Relaxed structures: C9H3Cl2NO2S

Hydrostatic pressure was applied to C9H3Cl2NO2S. The atoms and the lattice relaxed at each pressure.

C9H3Cl2NO2S (C2/c), relaxed in HSE06+D3 (VASP):
{"group": "C2/c", "cell": {"a": 18.229, "b": 5.825, "c": 19.312, "beta": 108.49}, "sites": [["C", "8f", 0.0304, 0.1948, 0.6116], ["C", "8f", 0.0723, 0.1735, 0.565], ["C", "8f", 0.1055, 0.1675, 0.1283], ["C", "8f", 0.1151, 0.2716, 0.469], ["C", "8f", 0.1152, 0.0332, 0.0745], ["C", "8f", 0.1481, 0.3713, 0.3688], ["C", "8f", 0.1577, 0.0676, 0.4783], ["C", "8f", 0.1936, 0.1764, 0.3741], ["C", "8f", 0.1978, 0.0223, 0.4302], ["Cl", "8f", 0.136, 0.4347, 0.7994], ["Cl", "8f", 0.2427, 0.1245, 0.314], ["H", "8f", 0.0089, 0.3313, 0.8863], ["H", "8f", 0.1314, 0.3318, 0.1467], ["H", "8f", 0.2324, 0.1319, 0.9362], ["N", "8f", 0.1113, 0.4159, 0.416], ["O", "8f", 0.0744, 0.334, 0.5138], ["O", "8f", 0.1617, 0.0853, 0.033], ["S", "8f", 0.0446, 0.0387, 0.1675]]}

C9H3Cl2NO2S (C2/c), relaxed in rVV10 (our DFT code):
{"group": "C2/c", "cell": {"a": 17.968, "b": 5.775, "c": 18.815, "beta": 109.91}, "sites": [["C", "8f", 0.0295, 0.1852, 0.6167], ["C", "8f", 0.0717, 0.1652, 0.5687], ["C", "8f", 0.1034, 0.1908, 0.13], ["C", "8f", 0.1138, 0.0476, 0.0764], ["C", "8f", 0.1158, 0.274, 0.4709], ["C", "8f", 0.1489, 0.3827, 0.3683], ["C", "8f", 0.1581, 0.0642, 0.4786], ["C", "8f", 0.1948, 0.1838, 0.3726], ["C", "8f", 0.1988, 0.0214, 0.4291], ["Cl", "8f", 0.1349, 0.4139, 0.7958], ["Cl", "8f", 0.2453, 0.1355, 0.3102], ["H", "8f", 0.0101, 0.3243, 0.8803], ["H", "8f", 0.1286, 0.3604, 0.1474], ["H", "8f", 0.2335, 0.1362, 0.9343], ["N", "8f", 0.1121, 0.4264, 0.4172], ["O", "8f", 0.0747, 0.3358, 0.5176], ["O", "8f", 0.1614, 0.0988, 0.0335], ["S", "8f", 0.0425, 0.0608, 0.1726]]}

C9H3Cl2NO2S (C2/c), relaxed in r2SCAN+D4 (our DFT code):
{"group": "C2/c", "cell": {"a": 18.179, "b": 5.834, "c": 18.852, "beta": 110.46}, "sites": [["C", "8f", 0.0303, 0.1929, 0.6128], ["C", "8f", 0.0722, 0.171, 0.5659], ["C", "8f", 0.1028, 0.1771, 0.1284], ["C", "8f", 0.1136, 0.0387, 0.0748], ["C", "8f", 0.1163, 0.2732, 0.4699], ["C", "8f", 0.1501, 0.3765, 0.369], ["C", "8f", 0.1576, 0.0661, 0.4789], ["C", "8f", 0.1947, 0.1792, 0.3741], ["C", "8f", 0.1979, 0.0213, 0.4305], ["Cl", "8f", 0.1385, 0.4246, 0.7977], ["Cl", "8f", 0.2446, 0.1282, 0.3134], ["H", "8f", 0.0083, 0.3309, 0.8847], ["H", "8f", 0.1276, 0.3436, 0.1465], ["H", "8f", 0.2314, 0.135, 0.9362], ["N", "8f", 0.1135, 0.4213, 0.4166], ["O", "8f", 0.0755, 0.3357, 0.5149], ["O", "8f", 0.1603, 0.0915, 0.0334], ["S", "8f", 0.0427, 0.0464, 0.1687]]}

C9H3Cl2NO2S (C2/c), at 1.5 GPa, relaxed in HSE06+D3 (VASP):
{"group": "C2/c", "cell": {"a": 17.706, "b": 5.657, "c": 18.559, "beta": 110.04}, "sites": [["C", "8f", 0.0287, 0.186, 0.6177], ["C", "8f", 0.0714, 0.1669, 0.5696], ["C", "8f", 0.1021, 0.1932, 0.1311], ["C", "8f", 0.1135, 0.0494, 0.0775], ["C", "8f", 0.1157, 0.2755, 0.4719], ["C", "8f", 0.1485, 0.3838, 0.3683], ["C", "8f", 0.158, 0.0626, 0.4797], ["C", "8f", 0.1945, 0.1823, 0.3727], ["C", "8f", 0.1987, 0.019, 0.4299], ["Cl", "8f", 0.1339, 0.4144, 0.7961], ["Cl", "8f", 0.2444, 0.1338, 0.3105], ["H", "8f", 0.0111, 0.3275, 0.8797], ["H", "8f", 0.1271, 0.3657, 0.1484], ["H", "8f", 0.2339, 0.1404, 0.9353], ["N", "8f", 0.1121, 0.4282, 0.4179], ["O", "8f", 0.075, 0.3378, 0.5187], ["O", "8f", 0.1612, 0.1004, 0.0348], ["S", "8f", 0.0413, 0.0612, 0.1728]]}

C9H3Cl2NO2S (C2/c), at 1.5 GPa, relaxed in rVV10 (our DFT code):
{"group": "C2/c", "cell": {"a": 17.472, "b": 5.654, "c": 18.397, "beta": 110.92}, "sites": [["C", "8f", 0.0283, 0.1779, 0.6214], ["C", "8f", 0.0709, 0.1598, 0.5721], ["C", "8f", 0.1009, 0.2099, 0.1312], ["C", "8f", 0.1125, 0.0597, 0.078], ["C", "8f", 0.1161, 0.2769, 0.4734], ["C", "8f", 0.1487, 0.3923, 0.3687], ["C", "8f", 0.1581, 0.0606, 0.4796], ["C", "8f", 0.1951, 0.1886, 0.3719], ["C", "8f", 0.1993, 0.0193, 0.4288], ["Cl", "8f", 0.1318, 0.3996, 0.7942], ["Cl", "8f", 0.2459, 0.1433, 0.3078], ["H", "8f", 0.0118, 0.3205, 0.875], ["H", "8f", 0.1258, 0.3852, 0.1474], ["H", "8f", 0.2345, 0.1421, 0.9331], ["N", "8f", 0.1125, 0.4357, 0.4195], ["O", "8f", 0.075, 0.3383, 0.5218], ["O", "8f", 0.1608, 0.1102, 0.0341], ["S", "8f", 0.0403, 0.078, 0.1761]]}

C9H3Cl2NO2S (C2/c), at 1.5 GPa, relaxed in r2SCAN+D3(BJ) (our DFT code):
{"group": "C2/c", "cell": {"a": 17.581, "b": 5.651, "c": 18.347, "beta": 111.57}, "sites": [["C", "8f", 0.0289, 0.1871, 0.6195], ["C", "8f", 0.0716, 0.1661, 0.5713], ["C", "8f", 0.0992, 0.201, 0.1311], ["C", "8f", 0.1119, 0.054, 0.0782], ["C", "8f", 0.117, 0.2761, 0.4738], ["C", "8f", 0.1495, 0.3847, 0.3694], ["C", "8f", 0.1577, 0.0592, 0.4809], ["C", "8f", 0.1945, 0.1797, 0.3735], ["C", "8f", 0.198, 0.0139, 0.4307], ["Cl", "8f", 0.1342, 0.4108, 0.7953], ["Cl", "8f", 0.2446, 0.13, 0.3106], ["H", "8f", 0.0102, 0.3308, 0.8775], ["H", "8f", 0.1229, 0.376, 0.1478], ["H", "8f", 0.232, 0.1483, 0.9356], ["N", "8f", 0.1141, 0.4315, 0.4197], ["O", "8f", 0.0767, 0.3405, 0.5211], ["O", "8f", 0.1598, 0.1072, 0.0357], ["S", "8f", 0.0393, 0.0657, 0.174]]}

C9H3Cl2NO2S (C2/c), at 1.5 GPa, relaxed in r2SCAN+D4 (our DFT code):
{"group": "C2/c", "cell": {"a": 17.578, "b": 5.66, "c": 18.365, "beta": 111.45}, "sites": [["C", "8f", 0.029, 0.1864, 0.6192], ["C", "8f", 0.0716, 0.1658, 0.571], ["C", "8f", 0.0996, 0.2005, 0.1308], ["C", "8f", 0.1121, 0.0536, 0.0778], ["C", "8f", 0.1169, 0.276, 0.4736], ["C", "8f", 0.1495, 0.385, 0.3694], ["C", "8f", 0.1577, 0.0599, 0.4807], ["C", "8f", 0.1946, 0.1809, 0.3734], ["C", "8f", 0.1981, 0.0152, 0.4305], ["Cl", "8f", 0.1342, 0.4105, 0.7954], ["Cl", "8f", 0.2447, 0.1317, 0.3105], ["H", "8f", 0.0101, 0.3297, 0.8776], ["H", "8f", 0.1234, 0.375, 0.1474], ["H", "8f", 0.2322, 0.1465, 0.9353], ["N", "8f", 0.1139, 0.4314, 0.4196], ["O", "8f", 0.0765, 0.3401, 0.5209], ["O", "8f", 0.16, 0.1064, 0.0353], ["S", "8f", 0.0396, 0.0658, 0.1737]]}

C9H3Cl2NO2S (C2/c), at 3 GPa, relaxed in HSE06+D3 (VASP):
{"group": "C2/c", "cell": {"a": 17.251, "b": 5.589, "c": 18.257, "beta": 111.08}, "sites": [["C", "8f", 0.0281, 0.1843, 0.6206], ["C", "8f", 0.0713, 0.1654, 0.5719], ["C", "8f", 0.1, 0.2039, 0.1317], ["C", "8f", 0.1127, 0.0561, 0.0785], ["C", "8f", 0.1167, 0.2775, 0.4734], ["C", "8f", 0.1489, 0.3879, 0.3681], ["C", "8f", 0.1583, 0.0593, 0.4801], ["C", "8f", 0.1948, 0.1821, 0.3716], ["C", "8f", 0.1989, 0.015, 0.4292], ["Cl", "8f", 0.1326, 0.4075, 0.7945], ["Cl", "8f", 0.2445, 0.1336, 0.3081], ["H", "8f", 0.0122, 0.3287, 0.8766], ["H", "8f", 0.1244, 0.3805, 0.1481], ["H", "8f", 0.2343, 0.1475, 0.9341], ["N", "8f", 0.1133, 0.4339, 0.4192], ["O", "8f", 0.0763, 0.3411, 0.5216], ["O", "8f", 0.161, 0.1079, 0.0353], ["S", "8f", 0.0392, 0.0691, 0.1749]]}

C9H3Cl2NO2S (C2/c), at 3 GPa, relaxed in rVV10 (our DFT code):
{"group": "C2/c", "cell": {"a": 17.122, "b": 5.583, "c": 18.179, "beta": 111.6}, "sites": [["C", "8f", 0.0275, 0.1753, 0.624], ["C", "8f", 0.0703, 0.1576, 0.574], ["C", "8f", 0.0993, 0.2196, 0.132], ["C", "8f", 0.1116, 0.0661, 0.079], ["C", "8f", 0.1165, 0.2784, 0.475], ["C", "8f", 0.149, 0.3967, 0.3692], ["C", "8f", 0.158, 0.058, 0.4801], ["C", "8f", 0.1953, 0.1895, 0.3716], ["C", "8f", 0.1994, 0.0166, 0.4286], ["Cl", "8f", 0.1304, 0.393, 0.7934], ["Cl", "8f", 0.2461, 0.145, 0.3065], ["H", "8f", 0.0128, 0.3203, 0.8721], ["H", "8f", 0.1238, 0.3982, 0.1475], ["H", "8f", 0.2349, 0.1473, 0.9326], ["N", "8f", 0.1132, 0.4411, 0.4211], ["O", "8f", 0.0752, 0.3401, 0.5241], ["O", "8f", 0.1604, 0.1169, 0.0345], ["S", "8f", 0.0388, 0.0859, 0.1781]]}

C9H3Cl2NO2S (C2/c), at 3 GPa, relaxed in r2SCAN+D3(BJ) (our DFT code):
{"group": "C2/c", "cell": {"a": 17.173, "b": 5.569, "c": 18.143, "beta": 112.28}, "sites": [["C", "8f", 0.0283, 0.1868, 0.622], ["C", "8f", 0.0713, 0.1654, 0.5731], ["C", "8f", 0.0972, 0.2103, 0.1315], ["C", "8f", 0.111, 0.06, 0.0789], ["C", "8f", 0.1177, 0.2779, 0.4752], ["C", "8f", 0.1497, 0.388, 0.3693], ["C", "8f", 0.1577, 0.0558, 0.4812], ["C", "8f", 0.1946, 0.1788, 0.3726], ["C", "8f", 0.1981, 0.0094, 0.4301], ["Cl", "8f", 0.1324, 0.4053, 0.7938], ["Cl", "8f", 0.2447, 0.1287, 0.3086], ["H", "8f", 0.0111, 0.3335, 0.8746], ["H", "8f", 0.1204, 0.3892, 0.1475], ["H", "8f", 0.2321, 0.156, 0.9345], ["N", "8f", 0.115, 0.4368, 0.421], ["O", "8f", 0.0776, 0.344, 0.5235], ["O", "8f", 0.1593, 0.1145, 0.0359], ["S", "8f", 0.0375, 0.0717, 0.1758]]}

C9H3Cl2NO2S (C2/c), at 3 GPa, relaxed in r2SCAN+D4 (our DFT code):
{"group": "C2/c", "cell": {"a": 17.167, "b": 5.576, "c": 18.152, "beta": 112.17}, "sites": [["C", "8f", 0.0284, 0.1863, 0.6219], ["C", "8f", 0.0714, 0.1651, 0.5729], ["C", "8f", 0.0974, 0.21, 0.1313], ["C", "8f", 0.1111, 0.0596, 0.0787], ["C", "8f", 0.1176, 0.2779, 0.4751], ["C", "8f", 0.1496, 0.3884, 0.3694], ["C", "8f", 0.1577, 0.0564, 0.481], ["C", "8f", 0.1946, 0.1797, 0.3726], ["C", "8f", 0.1981, 0.0105, 0.4299], ["Cl", "8f", 0.1324, 0.405, 0.794], ["Cl", "8f", 0.2447, 0.1303, 0.3086], ["H", "8f", 0.0109, 0.3327, 0.8746], ["H", "8f", 0.1207, 0.3886, 0.1472], ["H", "8f", 0.2323, 0.1546, 0.9343], ["N", "8f", 0.1149, 0.4368, 0.421], ["O", "8f", 0.0775, 0.3438, 0.5235], ["O", "8f", 0.1594, 0.114, 0.0356], ["S", "8f", 0.0377, 0.0718, 0.1755]]}

C9H3Cl2NO2S (C2/c), at 4.5 GPa, relaxed in HSE06+D3 (VASP):
{"group": "C2/c", "cell": {"a": 16.867, "b": 5.545, "c": 18.089, "beta": 111.8}, "sites": [["C", "8f", 0.0279, 0.1848, 0.6223], ["C", "8f", 0.0713, 0.1654, 0.573], ["C", "8f", 0.0983, 0.21, 0.1314], ["C", "8f", 0.112, 0.06, 0.0785], ["C", "8f", 0.1175, 0.2793, 0.4742], ["C", "8f", 0.1492, 0.3906, 0.3676], ["C", "8f", 0.1584, 0.0573, 0.4797], ["C", "8f", 0.195, 0.1816, 0.3704], ["C", "8f", 0.199, 0.0121, 0.4281], ["Cl", "8f", 0.1316, 0.4035, 0.793], ["Cl", "8f", 0.2447, 0.1328, 0.3059], ["H", "8f", 0.0126, 0.3313, 0.8745], ["H", "8f", 0.122, 0.3896, 0.1469], ["H", "8f", 0.2343, 0.1528, 0.9326], ["N", "8f", 0.1144, 0.4383, 0.4199], ["O", "8f", 0.0774, 0.3442, 0.5233], ["O", "8f", 0.1606, 0.1129, 0.0347], ["S", "8f", 0.038, 0.0727, 0.1758]]}

C9H3Cl2NO2S (C2/c), at 4.5 GPa, relaxed in rVV10 (our DFT code):
{"group": "C2/c", "cell": {"a": 16.78, "b": 5.541, "c": 18.089, "beta": 112.27}, "sites": [["C", "8f", 0.0275, 0.1802, 0.6251], ["C", "8f", 0.0705, 0.1605, 0.5748], ["C", "8f", 0.0972, 0.2217, 0.1317], ["C", "8f", 0.1107, 0.0673, 0.079], ["C", "8f", 0.1175, 0.28, 0.4757], ["C", "8f", 0.1496, 0.3962, 0.3689], ["C", "8f", 0.1579, 0.0552, 0.4799], ["C", "8f", 0.1953, 0.1851, 0.3708], ["C", "8f", 0.199, 0.0111, 0.4279], ["Cl", "8f", 0.1296, 0.3934, 0.7922], ["Cl", "8f", 0.2458, 0.1381, 0.305], ["H", "8f", 0.0128, 0.3279, 0.8708], ["H", "8f", 0.1207, 0.4031, 0.1467], ["H", "8f", 0.234, 0.1558, 0.9316], ["N", "8f", 0.1149, 0.444, 0.4219], ["O", "8f", 0.0768, 0.345, 0.5255], ["O", "8f", 0.1594, 0.1213, 0.0342], ["S", "8f", 0.0371, 0.0839, 0.1784]]}

C9H3Cl2NO2S (C2/c), at 4.5 GPa, relaxed in r2SCAN+D3(BJ) (our DFT code):
{"group": "C2/c", "cell": {"a": 16.811, "b": 5.516, "c": 18.029, "beta": 112.67}, "sites": [["C", "8f", 0.028, 0.1869, 0.6241], ["C", "8f", 0.0711, 0.1651, 0.5744], ["C", "8f", 0.0958, 0.2162, 0.1316], ["C", "8f", 0.1103, 0.0639, 0.0792], ["C", "8f", 0.1181, 0.2792, 0.4761], ["C", "8f", 0.1499, 0.3905, 0.3694], ["C", "8f", 0.1575, 0.0535, 0.481], ["C", "8f", 0.1948, 0.1782, 0.3719], ["C", "8f", 0.1981, 0.0064, 0.4293], ["Cl", "8f", 0.131, 0.4016, 0.7931], ["Cl", "8f", 0.2447, 0.1281, 0.307], ["H", "8f", 0.0114, 0.3358, 0.872], ["H", "8f", 0.1185, 0.3978, 0.147], ["H", "8f", 0.2322, 0.1614, 0.9333], ["N", "8f", 0.1158, 0.4406, 0.422], ["O", "8f", 0.0782, 0.3465, 0.5253], ["O", "8f", 0.1586, 0.1199, 0.0354], ["S", "8f", 0.0364, 0.0753, 0.1771]]}

C9H3Cl2NO2S (C2/c), at 4.5 GPa, relaxed in r2SCAN+D4 (our DFT code):
{"group": "C2/c", "cell": {"a": 16.829, "b": 5.52, "c": 18.017, "beta": 112.63}, "sites": [["C", "8f", 0.028, 0.1863, 0.6239], ["C", "8f", 0.0711, 0.1647, 0.5742], ["C", "8f", 0.0959, 0.2162, 0.1315], ["C", "8f", 0.1103, 0.0637, 0.0791], ["C", "8f", 0.118, 0.2792, 0.476], ["C", "8f", 0.1498, 0.3908, 0.3694], ["C", "8f", 0.1576, 0.054, 0.481], ["C", "8f", 0.1948, 0.179, 0.3719], ["C", "8f", 0.1981, 0.0073, 0.4293], ["Cl", "8f", 0.131, 0.4012, 0.7931], ["Cl", "8f", 0.2448, 0.1295, 0.307], ["H", "8f", 0.0115, 0.3349, 0.8723], ["H", "8f", 0.1188, 0.3975, 0.1469], ["H", "8f", 0.2323, 0.16, 0.9333], ["N", "8f", 0.1157, 0.4407, 0.422], ["O", "8f", 0.0781, 0.3462, 0.5251], ["O", "8f", 0.1588, 0.1194, 0.0354], ["S", "8f", 0.0365, 0.0757, 0.1769]]}
